Relaxed structures: SnPtS3Se

Sheets with different numbers of (100) layers were taken from layered SnPtS3Se, stacked as in the bulk. Indices refer to the conventional cell of the ordered crystal (Pm). Each sheet stands free in vacuum, and its atoms and in-plane lattice relaxed.

A sheet of SnPtS3Se (Pm), 1 layer, relaxed in PBE+D3(BJ) (VASP):
6
Lattice="6.2995 0 0 0 3.6456 0 0 0 15.7917" pbc="T T F"
Se 4.073 0 6.465
S 1.186 1.823 6.527
Sn 0.021 0 7.942
Pt 3.134 1.823 7.909
S 2.239 0 9.224
S 5.095 1.823 9.303

A sheet of SnPtS3Se (Pm), 2 layers, relaxed in PBE+D3(BJ) (VASP):
12
Lattice="6.3106 0 0 0 3.6625 0 0 0 21.1518" pbc="T T F"
Se 4.07 0 6.455
S 1.193 1.831 6.506
Sn 0.019 0 7.904
Pt 3.13 1.831 7.9
S 2.225 0 9.193
S 5.113 1.831 9.274
Se 4.105 0 11.869
S 1.196 1.831 11.906
Sn 0.043 0 13.333
Pt 3.16 1.831 13.282
S 2.256 0 14.6
S 5.113 1.831 14.678
